Computed properties of Ga2AlInAs2Sb2 (Pm)

Ga2AlInAs2Sb2 was modelled from GaAlAsSb (R3m; itself made from AlAs by substitution) by making a 1 + 1 superlattice of Al and In (10-10) planes.

Method
Structure relaxed by PBEsol in our DFT code. Also run on that structure: the hybrid HSE06@PBE (GPAW) and r2SCAN+rVV10 (VASP). Relaxed separately: the machine-learned potential PET-OMAD-S.

Computing times, on virtual CPUs of a shared Intel Xeon (Granite Rapids) server
Method | k-points | One run
PBEsol (our DFT code) | 6×4×4 | 2.7 min on 1 CPU
r2SCAN+rVV10 (VASP) | 6×4×4 | not given
HSE06@PBE (GPAW) | 3×2×2 | not given
PET-OMAD-S | n/a | under 1 s on 1 CPU
One run is the wall time to compute the 8-atom cell from scratch, at fixed geometry with those k-points, plus any analysis of its bands, orbitals and charges, which differs between methods.

Structure
The crystal is monoclinic (Pm). Its primitive cell in POSCAR format:
Ga2AlInAs2Sb2
1.0
-4.2425 0 0
0 0.0051 -7.3336
0 -6.9274 -2.4397
In Al Ga As Sb
1 1 2 2 2
Direct
0 0.0046 0.987
0.5 0.5054 0.9835
0 0.494 0.5152
0.5 0.9963 0.514
0 0.3885 0.8713
0.5 0.8651 0.8665
0 0.8705 0.388
0.5 0.3756 0.3745

Al has 3 As at 2.49 to 2.53 and 1 Sb at 2.71 Å; In has 3 As at 2.63 to 2.66 and 1 Sb at 2.78 Å; Ga has 1 As at 2.44 to 2.47 and 3 Sb at 2.60 to 2.63 Å.

Stability
At 0 K, PET-OMAD-S finds no imaginary vibration in a supercell of 16 atoms.

Properties
Property | Method and value
Band gap (eV) | PBEsol gives 0.07, HSE06@PBE gives 0.80, r2SCAN+rVV10 gives 0.53
Formation energy (eV/atom) | PBEsol gives −0.193, PET-OMAD-S gives −0.199
Volume per atom (Å³) | PBEsol gives 26.95, PET-OMAD-S gives 26.97
Bulk modulus (GPa) | PET-OMAD-S gives 54

The PBEsol gap is so narrow that the bands may be crossed or inverted.